Relaxed structures from a DFT study of P on N's site in BN (F-43m)

They can include metastable forms and reference structures, such as a clean host or a free molecule. Learned potentials proposed many of the starting structures, and made any amorphous part.

A periodic cell (B64N63P, charge +4), relaxed in HSE06:
128
Lattice="-7.2194 0 7.2194 0 7.2194 7.2194 -7.2194 7.2194 0" pbc="T T T"
B -1.847 3.654 1.82
B -3.573 5.375 1.819
B -0.198 2.012 1.934
B -5.248 7.042 1.934
N -2.711 2.709 2.712
N -4.503 4.497 2.716
N -6.304 6.267 2.749
N -8.119 8.113 2.7
B -1.84 1.847 3.642
B -3.609 3.616 3.607
B -0.036 3.646 3.642
B -9.024 5.414 3.613
B -5.393 5.381 3.639
B -1.811 5.413 3.607
B -7.202 7.207 3.639
B -3.58 7.194 3.637
B -5.405 9.009 3.639
N -4.509 2.708 4.515
N -6.316 4.506 4.518
N -2.704 4.509 4.516
N -8.12 6.319 4.512
N -4.502 6.307 4.521
N -9.929 8.121 4.516
N -6.313 8.117 4.514
N -8.125 9.929 4.512
B -3.567 1.853 5.374
B -9.027 3.613 5.415
B -1.807 3.612 5.408
B -5.388 3.656 5.373
B -10.828 5.413 5.418
B -7.217 5.42 5.422
B -3.612 5.415 5.406
B -0.043 5.371 5.375
B -9.014 7.218 5.425
B -5.411 7.216 5.428
B -1.851 7.189 5.371
B -7.214 9.018 5.428
B -3.616 9.022 5.423
B -5.415 10.819 5.424
N -6.323 2.727 6.305
N -8.123 4.517 6.316
N -4.508 4.515 6.316
N -9.924 6.318 6.316
N -6.315 6.317 6.318
N -2.708 6.313 6.317
N -11.75 8.108 6.34
N -8.12 8.123 6.317
N -4.512 8.119 6.318
N -9.924 9.928 6.317
N -6.319 9.924 6.317
N -8.124 11.728 6.317
B -5.242 2.023 7.012
B -0.214 7.04 7.009
B -7.228 3.658 7.223
B -3.572 3.651 7.175
B -9.018 5.42 7.223
B -5.418 5.434 7.223
B -1.846 5.374 7.175
B -10.79 7.2 7.241
B -7.215 7.221 7.224
B -3.627 7.223 7.223
B -9.007 9.016 7.227
B -5.416 9.019 7.224
B -1.851 9.033 7.223
B -7.212 10.81 7.227
B -3.615 10.822 7.223
B -5.398 12.591 7.239
N -8.164 2.751 8.122
N -9.924 4.509 8.122
N -6.319 4.521 8.122
N -11.673 6.256 8.134
N -8.12 6.318 8.124
N -4.513 6.319 8.122
N -9.92 8.117 8.126
N -6.317 8.121 8.122
N -2.714 8.123 8.123
N -11.737 9.923 8.135
N -8.121 9.924 8.122
N -4.512 9.923 8.124
N -9.926 11.731 8.129
N -6.313 11.722 8.126
N -8.117 13.541 8.135
P -13.517 8.1 8.165
B -5.422 3.652 9.027
B -7.22 5.433 9.026
B -3.62 5.425 9.028
B -9.009 7.214 9.031
B -5.42 7.225 9.023
B -1.845 7.226 9.025
B -10.792 9.006 9.039
B -7.215 9.019 9.024
B -3.627 9.024 9.026
B -9.014 10.817 9.029
B -5.409 10.811 9.031
B -7.202 12.593 9.04
N -8.124 4.517 9.932
N -9.914 6.308 9.936
N -6.319 6.32 9.928
N -8.119 8.12 9.929
N -4.514 8.123 9.928
N -13.531 9.932 9.925
N -9.924 9.925 9.927
N -6.315 9.923 9.929
N -11.735 11.735 9.926
N -8.12 11.727 9.927
N -9.929 13.54 9.926
N -11.688 8.111 9.965
B -5.418 5.424 10.825
B -7.219 7.222 10.815
B -3.619 7.222 10.825
B -9.017 9.021 10.827
B -5.417 9.022 10.815
B -10.829 10.829 10.832
B -7.217 10.821 10.827
N -8.123 6.314 11.735
N -9.921 8.122 11.738
N -6.318 8.122 11.73
N -11.734 9.925 11.732
N -8.121 9.926 11.731
N -13.537 11.733 11.735
N -9.928 11.733 11.73
N -11.736 13.54 11.734
B -5.421 7.223 12.602
B -7.221 9.027 12.595
N -8.136 8.13 13.529
N -9.931 9.927 13.535
N -11.733 11.727 13.536
N -13.527 13.545 13.552

A periodic cell (B64N63P, charge +3, net moment 3 μB), relaxed in HSE06:
128
Lattice="-7.2194 0 7.2194 0 7.2194 7.2194 -7.2194 7.2194 0" pbc="T T T"
B -1.835 3.64 1.822
B -3.577 5.382 1.822
B -0.172 1.977 1.977
B -5.241 7.044 1.977
N -2.71 2.71 2.71
N -4.507 4.507 2.709
N -6.317 6.296 2.725
N -8.139 8.118 2.725
B -1.837 1.829 3.64
B -3.609 3.609 3.609
B -0.023 3.642 3.64
B -9.024 5.412 3.612
B -5.39 5.379 3.64
B -1.805 5.412 3.61
B -7.218 7.218 3.644
B -3.575 7.192 3.64
B -5.414 9.023 3.643
N -4.507 2.709 4.508
N -6.314 4.511 4.509
N -2.707 4.51 4.509
N -8.121 6.317 4.515
N -4.507 6.311 4.513
N -9.926 8.122 4.509
N -6.316 8.12 4.516
N -8.125 9.929 4.513
B -3.579 1.825 5.384
B -9.023 3.609 5.415
B -5.393 3.639 5.383
B -1.806 3.611 5.41
B -7.216 5.418 5.42
B -3.607 5.411 5.41
B -0.02 5.382 5.383
B -9.019 7.221 5.421
B -5.413 7.217 5.426
B -1.834 7.196 5.384
B -7.219 9.023 5.426
B -3.613 9.02 5.421
B -5.416 10.823 5.42
N -6.314 2.729 6.295
N -8.12 4.515 6.317
N -4.506 4.514 6.311
N -9.923 6.315 6.317
N -6.315 6.317 6.316
N -2.711 6.31 6.311
N -11.71 8.12 6.296
N -8.12 8.122 6.316
N -4.513 8.119 6.316
N -9.922 9.93 6.31
N -6.317 9.924 6.316
N -8.126 11.725 6.311
B -5.248 1.97 7.058
B -0.165 7.052 7.058
B -7.218 3.642 7.219
B -3.577 3.64 7.194
B -9.019 5.417 7.223
B -5.413 5.425 7.218
B -1.835 5.382 7.193
B -10.796 7.218 7.219
B -7.216 7.221 7.223
B -3.62 7.218 7.218
B -9.013 9.023 7.218
B -5.416 9.02 7.223
B -1.836 9.022 7.219
B -7.219 10.815 7.219
B -3.612 10.823 7.223
B -5.414 12.6 7.219
N -8.138 2.724 8.122
N -9.926 4.511 8.127
N -6.315 4.516 8.12
N -11.713 6.297 8.122
N -8.12 6.316 8.122
N -4.512 6.317 8.118
P -13.535 8.12 8.122
N -9.921 8.12 8.121
N -6.316 8.12 8.12
N -2.712 8.12 8.121
N -8.12 9.923 8.118
N -4.512 9.925 8.122
N -11.706 9.951 8.123
N -9.925 11.73 8.122
N -6.316 11.725 8.12
N -8.146 13.509 8.123
B -5.412 3.644 9.025
B -7.218 5.426 9.025
B -3.614 5.42 9.023
B -9.011 7.218 9.024
B -5.416 7.221 9.021
B -1.839 7.217 9.024
B -10.793 9.024 9.024
B -7.216 9.02 9.021
B -3.621 9.023 9.024
B -9.018 10.82 9.023
B -5.415 10.815 9.025
B -7.219 12.596 9.025
N -8.126 4.515 9.929
N -9.922 6.311 9.929
N -6.317 6.317 9.924
N -11.712 8.122 9.944
N -8.119 8.119 9.925
N -4.512 8.122 9.925
N -13.534 9.944 9.944
N -9.922 9.925 9.926
N -6.315 9.923 9.925
N -11.731 11.735 9.925
N -8.121 11.725 9.925
N -9.929 13.536 9.926
B -5.416 5.418 10.825
B -7.218 7.218 10.817
B -3.615 7.22 10.824
B -9.017 9.021 10.824
B -5.413 9.023 10.818
B -10.828 10.829 10.831
B -7.217 10.822 10.824
N -8.125 6.312 11.727
N -9.925 8.119 11.729
N -6.316 8.12 11.726
N -11.731 9.924 11.735
N -8.12 9.924 11.727
N -13.538 11.729 11.729
N -9.926 11.73 11.731
N -11.732 13.535 11.727
B -5.413 7.217 12.601
B -7.218 9.024 12.601
B -10.829 12.631 12.634
N -8.142 8.12 13.514
N -9.928 9.925 13.536
N -11.731 11.726 13.537
N -13.538 13.512 13.514

A periodic cell (B64N63P, charge +3, net moment 3 μB), relaxed in DD-RSH-CAM:
128
Lattice="-7.2194 0 7.2194 0 7.2194 7.2194 -7.2194 7.2194 0" pbc="T T T"
B -1.838 3.642 1.823
B -3.575 5.379 1.823
B -0.18 1.985 1.986
B -5.232 7.036 1.986
N -2.711 2.709 2.709
N -4.508 4.506 2.709
N -6.317 6.295 2.726
N -8.141 8.118 2.726
B -1.839 1.83 3.643
B -3.607 3.61 3.609
B -0.024 3.644 3.643
B -9.025 5.412 3.612
B -5.388 5.378 3.643
B -1.805 5.411 3.609
B -7.218 7.218 3.645
B -3.574 7.191 3.643
B -5.415 9.022 3.645
N -4.507 2.71 4.505
N -6.316 4.511 4.51
N -2.706 4.511 4.51
N -8.12 6.316 4.513
N -4.507 6.312 4.514
N -9.925 8.12 4.51
N -6.316 8.12 4.516
N -8.125 9.929 4.514
B -3.577 1.827 5.381
B -9.024 3.609 5.415
B -5.392 3.64 5.381
B -1.806 3.61 5.411
B -10.827 5.412 5.415
B -7.217 5.419 5.421
B -3.607 5.411 5.411
B -0.021 5.381 5.381
B -9.017 7.219 5.421
B -5.413 7.218 5.428
B -1.835 7.194 5.381
B -7.219 9.023 5.428
B -3.615 9.022 5.421
B -5.415 10.822 5.421
N -6.315 2.729 6.294
N -8.12 4.512 6.317
N -4.507 4.516 6.311
N -9.924 6.316 6.317
N -6.315 6.316 6.316
N -2.711 6.311 6.311
N -11.708 8.12 6.294
N -8.12 8.121 6.316
N -4.512 8.119 6.316
N -9.921 9.929 6.311
N -6.317 9.924 6.316
N -8.125 11.725 6.311
B -5.241 1.977 7.048
B -0.172 7.044 7.048
B -7.217 3.642 7.22
B -3.576 3.642 7.191
B -9.018 5.418 7.222
B -5.413 5.427 7.219
B -1.837 5.38 7.191
B -10.794 7.219 7.221
B -7.215 7.221 7.222
B -3.622 7.217 7.219
B -9.01 9.023 7.219
B -5.417 9.02 7.222
B -1.838 9.022 7.221
B -7.219 10.814 7.219
B -3.614 10.822 7.222
B -5.415 12.598 7.221
N -8.141 2.726 8.122
N -9.926 4.511 8.123
N -6.316 4.517 8.121
N -11.711 6.295 8.122
N -8.12 6.317 8.121
N -4.512 6.316 8.12
P -13.535 8.12 8.121
N -9.92 8.121 8.12
N -6.316 8.12 8.12
N -2.712 8.12 8.12
N -8.12 9.924 8.12
N -4.512 9.924 8.121
N -11.705 9.95 8.122
N -9.926 11.73 8.123
N -6.317 11.724 8.12
N -8.146 13.51 8.122
B -5.413 3.645 9.024
B -7.218 5.427 9.024
B -3.616 5.42 9.024
B -9.01 7.218 9.024
B -5.417 7.221 9.021
B -1.841 7.217 9.024
B -10.792 9.024 9.024
B -7.215 9.02 9.021
B -3.622 9.022 9.024
B -9.017 10.821 9.024
B -5.414 10.813 9.024
B -7.219 12.596 9.024
N -8.124 4.515 9.929
N -9.921 6.312 9.928
N -6.317 6.317 9.924
N -11.711 8.123 9.945
N -8.12 8.12 9.924
N -4.512 8.121 9.924
N -13.534 9.946 9.946
N -9.923 9.925 9.925
N -6.315 9.924 9.924
N -11.731 11.733 9.926
N -8.12 11.727 9.926
N -9.929 13.535 9.926
B -5.415 5.42 10.824
B -7.219 7.218 10.816
B -3.616 7.219 10.824
B -9.017 9.022 10.824
B -5.414 9.022 10.816
B -10.827 10.829 10.831
B -7.217 10.821 10.824
N -8.125 6.311 11.725
N -9.926 8.121 11.729
N -6.316 8.12 11.725
N -11.731 9.925 11.732
N -8.12 9.925 11.729
N -13.536 11.73 11.729
N -9.926 11.73 11.731
N -11.732 13.535 11.729
B -5.415 7.218 12.6
B -7.218 9.022 12.6
N -8.144 8.12 13.513
N -9.927 9.925 13.536
N -11.731 11.728 13.536
N -13.536 13.511 13.513

A periodic cell (B64N63P, charge +2, net moment 2 μB), relaxed in DD-RSH-CAM:
128
Lattice="-7.2194 0 7.2194 0 7.2194 7.2194 -7.2194 7.2194 0" pbc="T T T"
B -1.834 3.639 1.812
B -3.579 5.382 1.812
B -0.155 1.965 1.919
B -5.258 7.056 1.919
N -2.714 2.71 2.712
N -4.507 4.502 2.712
N -6.311 6.28 2.734
N -8.152 8.124 2.732
B -1.827 1.816 3.631
B -3.606 3.611 3.608
B -0.011 3.633 3.631
B -9.024 5.413 3.611
B -5.402 5.388 3.632
B -1.807 5.41 3.608
B -7.218 7.217 3.632
B -3.586 7.204 3.631
B -5.414 9.023 3.631
N -4.508 2.709 4.509
N -6.313 4.507 4.513
N -2.706 4.51 4.514
N -8.121 6.314 4.513
N -4.506 6.311 4.514
N -9.93 8.123 4.513
N -6.316 8.121 4.512
N -8.126 9.93 4.514
B -3.58 1.821 5.387
B -9.025 3.609 5.416
B -5.398 3.638 5.387
B -1.803 3.607 5.41
B -10.826 5.411 5.416
B -7.215 5.417 5.418
B -3.609 5.414 5.409
B -0.015 5.384 5.387
B -9.019 7.221 5.417
B -5.412 7.217 5.42
B -1.833 7.199 5.387
B -7.221 9.024 5.42
B -3.613 9.02 5.417
B -5.417 10.823 5.418
N -6.316 2.727 6.298
N -8.121 4.516 6.313
N -4.506 4.515 6.312
N -9.92 6.316 6.313
N -6.314 6.317 6.315
N -2.71 6.311 6.313
N -11.713 8.119 6.3
N -8.12 8.12 6.316
N -4.512 8.12 6.315
N -9.923 9.93 6.313
N -6.317 9.923 6.315
N -8.125 11.726 6.313
B -5.253 1.968 7.053
B -0.161 7.053 7.053
B -7.228 3.641 7.224
B -3.581 3.637 7.198
B -9.021 5.416 7.222
B -5.415 5.423 7.219
B -1.832 5.385 7.198
B -10.797 7.207 7.226
B -7.216 7.22 7.222
B -3.619 7.219 7.22
B -9.014 9.022 7.219
B -5.416 9.02 7.222
B -1.834 9.033 7.225
B -7.218 10.816 7.219
B -3.612 10.825 7.222
B -5.404 12.6 7.225
N -8.17 2.756 8.126
N -9.926 4.511 8.122
N -6.317 4.518 8.121
N -11.681 6.265 8.126
N -8.12 6.318 8.121
N -4.512 6.317 8.12
P -13.535 8.12 8.146
N -9.919 8.119 8.12
N -6.316 8.12 8.122
N -2.713 8.122 8.12
N -11.712 9.944 8.125
N -8.12 9.924 8.12
N -4.512 9.923 8.12
N -9.926 11.731 8.121
N -6.315 11.722 8.12
N -8.139 13.516 8.125
B -5.42 3.639 9.031
B -7.223 5.423 9.027
B -3.615 5.419 9.025
B -9.015 7.214 9.028
B -5.416 7.221 9.024
B -1.833 7.225 9.03
B -10.799 9.015 9.031
B -7.215 9.02 9.024
B -3.617 9.026 9.028
B -9.018 10.822 9.025
B -5.41 10.818 9.027
B -7.211 12.601 9.031
N -8.126 4.519 9.931
N -9.918 6.311 9.931
N -6.318 6.317 9.925
N -8.119 8.119 9.925
N -4.513 8.122 9.926
N -9.921 9.925 9.925
N -6.314 9.923 9.926
N -11.731 11.735 9.926
N -8.12 11.725 9.926
N -9.93 13.535 9.925
N -11.699 8.115 9.951
N -13.541 9.96 9.953
B -5.417 5.419 10.827
B -7.219 7.217 10.821
B -3.614 7.22 10.827
B -9.018 9.02 10.827
B -5.413 9.023 10.822
B -10.828 10.828 10.83
B -7.215 10.822 10.827
N -8.124 6.312 11.728
N -9.922 8.117 11.733
N -6.316 8.12 11.728
N -11.731 9.926 11.732
N -8.12 9.925 11.729
N -13.539 11.734 11.732
N -9.926 11.73 11.73
N -11.731 13.535 11.73
B -5.414 7.217 12.607
B -7.218 9.024 12.607
N -8.139 8.121 13.519
N -9.931 9.925 13.533
N -11.731 11.724 13.533
N -13.535 13.514 13.518

A periodic cell (B64N63P), relaxed in DD-RSH-CAM:
128
Lattice="-7.2194 0 7.2194 0 7.2194 7.2194 -7.2194 7.2194 0" pbc="T T T"
B -3.611 1.805 1.807
B -5.412 3.606 1.807
B -1.823 3.628 1.804
B -3.589 5.394 1.804
B -0.12 1.923 1.925
B -5.294 7.098 1.925
N -2.712 2.709 2.709
N -4.508 4.505 2.709
N -6.309 6.273 2.748
N -8.163 8.127 2.748
B -5.412 1.805 3.608
B -3.61 3.608 3.609
B -5.416 5.393 3.63
B -1.804 5.414 3.609
B -10.829 7.217 3.61
B -7.221 7.215 3.622
B -3.589 7.22 3.63
B -9.042 9.021 3.63
B -5.411 9.025 3.622
B -7.216 10.847 3.629
N -4.507 2.709 4.505
N -6.317 4.51 4.511
N -2.707 4.511 4.51
N -8.123 6.314 4.514
N -4.508 6.312 4.516
N -9.925 8.12 4.511
N -6.316 8.12 4.512
N -8.124 9.928 4.517
B -5.415 3.628 5.395
B -7.22 5.414 5.416
B -3.61 5.413 5.415
B -9.023 7.217 5.416
B -5.412 7.216 5.416
B -1.824 7.219 5.396
B -10.808 9.02 5.396
B -7.219 9.024 5.416
B -3.609 9.024 5.416
B -9.023 10.827 5.415
B -5.413 10.827 5.416
B -7.217 12.613 5.396
N -6.31 2.748 6.273
N -8.122 4.513 6.314
N -4.508 4.516 6.312
N -9.923 6.314 6.314
N -6.316 6.316 6.316
N -2.713 6.312 6.312
N -11.689 8.127 6.273
N -8.12 8.121 6.316
N -4.512 8.12 6.316
N -9.92 9.929 6.312
N -6.316 9.925 6.316
N -8.124 11.723 6.312
B -5.294 1.923 7.1
B -0.119 7.099 7.1
B -7.22 3.62 7.218
B -9.022 5.414 7.219
B -5.412 5.415 7.218
B -10.816 7.216 7.218
B -7.219 7.218 7.219
B -3.61 7.216 7.218
B -9.022 9.024 7.218
B -5.414 9.023 7.219
B -1.816 9.024 7.218
B -10.808 10.847 7.222
B -7.22 10.826 7.219
B -3.609 10.827 7.219
B -9.042 12.613 7.221
B -5.412 12.621 7.218
N -8.163 2.748 8.126
N -9.925 4.51 8.119
N -6.315 4.514 8.12
N -11.688 6.273 8.126
N -8.12 6.316 8.12
N -4.511 6.316 8.121
P -13.535 8.121 8.122
N -9.923 8.12 8.121
N -6.317 8.12 8.12
N -2.71 8.12 8.121
N -8.121 9.924 8.12
N -4.512 9.925 8.12
N -11.689 9.967 8.113
N -9.925 11.73 8.12
N -6.316 11.727 8.121
N -8.163 13.492 8.113
B -5.412 3.62 9.027
B -7.22 5.414 9.027
B -9.022 7.216 9.026
B -5.414 7.218 9.024
B -1.815 7.216 9.026
B -10.817 9.025 9.027
B -7.219 9.023 9.024
B -9.023 10.827 9.026
B -10.828 12.633 9.025
B -7.221 12.621 9.027
N -8.124 4.516 9.929
N -9.92 6.313 9.929
N -6.315 6.316 9.925
N -8.121 8.121 9.925
N -4.512 8.119 9.925
N -9.922 9.926 9.926
N -6.317 9.924 9.925
N -11.729 11.734 9.926
N -8.122 11.726 9.926
N -9.93 13.534 9.926
N -11.688 8.113 9.967
N -13.543 9.966 9.967
B -7.22 7.216 10.827
B -9.022 9.024 10.829
B -10.828 10.828 10.829
B -7.219 10.827 10.829
B -12.633 12.632 10.83
B -9.024 12.632 10.83
N -8.124 6.312 11.724
N -9.925 8.121 11.73
N -6.316 8.12 11.726
N -11.728 9.927 11.734
N -8.122 9.926 11.727
N -13.536 11.73 11.731
N -9.926 11.73 11.729
N -11.73 13.534 11.726
B -5.412 7.216 12.623
B -7.22 9.024 12.623
B -9.024 10.828 12.633
B -10.828 12.632 12.633
N -8.163 8.114 13.492
N -9.928 9.926 13.534
N -11.729 11.727 13.534
N -13.542 13.493 13.493

A periodic cell (B64N63P, charge +1, net moment 1 μB), relaxed in DD-RSH-CAM:
128
Lattice="-7.2194 0 7.2194 0 7.2194 7.2194 -7.2194 7.2194 0" pbc="T T T"
B -1.818 0.007 1.812
B -3.613 1.807 1.807
B -5.41 3.603 1.807
B -1.827 3.631 1.807
B -7.209 5.397 1.813
B -3.586 5.389 1.807
B -0.126 1.942 1.933
B -5.278 7.088 1.933
N -2.713 2.709 2.711
N -4.507 4.503 2.711
N -6.306 6.273 2.752
N -8.161 8.129 2.751
B -1.825 1.809 3.633
B -3.608 3.608 3.607
B -0.003 3.631 3.635
B -9.024 5.413 3.611
B -5.409 5.39 3.634
B -1.805 5.412 3.607
B -7.22 7.216 3.631
B -3.586 7.213 3.635
B -5.412 9.024 3.632
N -4.509 2.707 4.505
N -6.317 4.507 4.513
N -2.707 4.51 4.512
N -8.123 6.314 4.515
N -4.507 6.309 4.521
N -9.929 8.119 4.513
N -6.316 8.12 4.517
N -8.126 9.929 4.521
B -3.586 1.808 5.386
B -5.409 3.631 5.385
B -1.805 3.609 5.412
B -7.22 5.414 5.419
B -3.608 5.412 5.412
B -0.002 5.389 5.386
B -9.023 7.216 5.419
B -5.412 7.215 5.422
B -1.827 7.214 5.386
B -7.22 9.024 5.421
B -3.61 9.023 5.419
B -5.413 10.826 5.418
N -6.316 2.733 6.279
N -8.122 4.512 6.314
N -4.511 4.511 6.314
N -9.925 6.314 6.315
N -6.316 6.314 6.317
N -2.709 6.312 6.313
N -11.705 8.12 6.281
N -8.122 8.12 6.317
N -4.51 8.12 6.318
N -9.925 9.925 6.314
N -6.317 9.926 6.317
N -8.123 11.726 6.313
B -5.28 1.939 7.037
B -0.116 7.099 7.041
B -7.227 3.627 7.224
B -3.59 3.627 7.199
B -9.023 5.413 7.221
B -5.415 5.417 7.221
B -1.82 5.396 7.201
B -10.81 7.208 7.224
B -7.219 7.217 7.221
B -3.612 7.218 7.22
B -9.02 9.021 7.221
B -5.414 9.022 7.221
B -1.821 9.028 7.221
B -7.218 10.823 7.221
B -3.61 10.826 7.22
B -5.407 12.614 7.22
N -8.164 2.749 8.129
N -9.926 4.51 8.12
N -6.318 4.512 8.122
N -11.688 6.271 8.129
N -8.121 6.314 8.12
N -4.511 6.315 8.12
N -9.925 8.117 8.122
N -6.317 8.12 8.119
N -2.708 8.121 8.121
N -11.725 9.932 8.127
N -8.122 9.924 8.12
N -4.511 9.925 8.12
N -9.927 11.728 8.123
N -6.314 11.728 8.121
N -8.133 13.522 8.123
P -13.544 8.111 8.155
B -5.426 3.625 9.036
B -7.223 5.417 9.027
B -3.612 5.416 9.025
B -9.019 7.213 9.027
B -5.415 7.219 9.022
B -10.812 9.01 9.036
B -7.218 9.021 9.023
B -9.02 10.823 9.026
N -8.126 4.517 9.93
N -9.92 6.311 9.93
N -6.316 6.315 9.923
N -8.121 8.119 9.923
N -4.511 8.119 9.923
N -9.925 9.925 9.924
N -6.316 9.924 9.923
N -11.73 11.731 9.924
N -8.121 11.728 9.924
N -9.927 13.535 9.923
N -11.686 8.109 9.974
N -13.546 9.97 9.975
B -5.415 5.413 10.826
B -7.221 7.215 10.82
B -3.61 7.218 10.826
B -9.023 9.021 10.826
B -5.412 9.023 10.819
B -10.829 10.827 10.831
B -7.218 10.825 10.826
N -8.125 6.311 11.722
N -9.923 8.12 11.732
N -6.316 8.119 11.72
N -11.729 9.926 11.735
N -8.123 9.926 11.723
N -13.536 11.731 11.732
N -9.926 11.73 11.728
N -11.729 13.533 11.722
B -5.413 7.211 12.604
B -7.224 9.023 12.603
B -9.025 10.828 12.632
B -10.828 12.63 12.632
N -8.155 8.117 13.491
N -9.927 9.925 13.534
N -11.73 11.727 13.534
N -13.539 13.499 13.49

A periodic cell (B64N63P, charge +4), relaxed in DD-RSH-CAM:
128
Lattice="-7.2194 0 7.2194 0 7.2194 7.2194 -7.2194 7.2194 0" pbc="T T T"
B -1.849 3.655 1.821
B -3.572 5.374 1.82
B -0.208 2.021 1.94
B -5.242 7.036 1.942
N -2.711 2.709 2.712
N -4.502 4.497 2.717
N -8.115 8.113 2.695
N -6.302 6.264 2.752
B -1.842 1.85 3.645
B -3.609 3.617 3.607
B -0.039 3.648 3.643
B -9.024 5.414 3.613
B -5.393 5.379 3.641
B -1.812 5.413 3.607
B -7.2 7.205 3.642
B -3.579 7.194 3.639
B -5.404 9.007 3.642
N -4.508 2.708 4.514
N -6.315 4.506 4.518
N -2.704 4.509 4.515
N -8.12 6.319 4.512
N -4.502 6.307 4.522
N -9.929 8.122 4.515
N -6.313 8.117 4.515
N -8.125 9.929 4.512
B -3.564 1.857 5.371
B -9.027 3.613 5.415
B -1.808 3.613 5.407
B -5.388 3.657 5.372
B -10.829 5.413 5.418
B -7.217 5.421 5.423
B -3.612 5.416 5.405
B -0.047 5.368 5.372
B -9.013 7.219 5.426
B -5.41 7.215 5.429
B -1.853 7.188 5.369
B -7.214 9.017 5.429
B -3.616 9.022 5.424
B -5.415 10.818 5.425
N -6.323 2.727 6.303
N -8.123 4.517 6.315
N -4.507 4.516 6.315
N -9.925 6.319 6.316
N -6.314 6.317 6.318
N -2.709 6.313 6.316
N -11.755 8.107 6.344
N -8.12 8.123 6.317
N -4.512 8.119 6.318
N -9.924 9.929 6.316
N -6.319 9.923 6.317
N -8.125 11.727 6.316
B -5.236 2.032 7
B -0.226 7.031 6.996
B -7.227 3.659 7.223
B -3.57 3.654 7.171
B -9.018 5.42 7.224
B -5.418 5.434 7.223
B -1.849 5.371 7.17
B -10.789 7.199 7.245
B -7.215 7.221 7.225
B -3.628 7.223 7.223
B -9.007 9.015 7.228
B -5.416 9.019 7.225
B -1.852 9.033 7.224
B -7.212 10.809 7.228
B -3.615 10.822 7.224
B -5.396 12.59 7.243
N -8.165 2.752 8.122
N -9.923 4.509 8.122
N -6.319 4.522 8.122
N -11.671 6.254 8.136
N -8.119 6.318 8.123
N -4.513 6.319 8.122
N -9.919 8.117 8.126
N -6.317 8.121 8.122
N -2.715 8.123 8.122
N -11.744 9.917 8.136
N -8.121 9.924 8.121
N -4.512 9.923 8.124
N -9.926 11.731 8.128
N -6.312 11.721 8.127
N -8.109 13.548 8.136
P -13.512 8.097 8.172
B -5.424 3.652 9.026
B -7.221 5.434 9.027
B -3.62 5.426 9.027
B -9.008 7.213 9.032
B -5.42 7.225 9.022
B -1.845 7.229 9.024
B -10.791 9.003 9.041
B -7.214 9.018 9.025
B -3.627 9.024 9.027
B -9.013 10.817 9.029
B -5.407 10.811 9.032
B -7.197 12.592 9.042
N -8.124 4.517 9.931
N -9.913 6.307 9.936
N -6.318 6.32 9.928
N -8.119 8.119 9.928
N -4.514 8.123 9.928
N -13.531 9.928 9.921
N -9.924 9.925 9.926
N -6.315 9.923 9.928
N -11.735 11.734 9.925
N -8.12 11.728 9.926
N -9.928 13.54 9.925
N -11.685 8.109 9.968
B -5.418 5.425 10.825
B -7.219 7.222 10.814
B -3.62 7.223 10.824
B -9.016 9.021 10.827
B -5.417 9.023 10.814
B -10.829 10.828 10.832
B -7.216 10.82 10.828
N -8.123 6.314 11.733
N -9.921 8.121 11.737
N -6.318 8.122 11.729
N -11.734 9.925 11.731
N -8.121 9.926 11.731
N -13.538 11.733 11.734
N -9.929 11.733 11.729
N -11.737 13.541 11.734
B -5.423 7.225 12.601
B -7.22 9.026 12.594
N -8.135 8.13 13.528
N -9.931 9.927 13.535
N -11.734 11.728 13.535
N -13.527 13.551 13.556
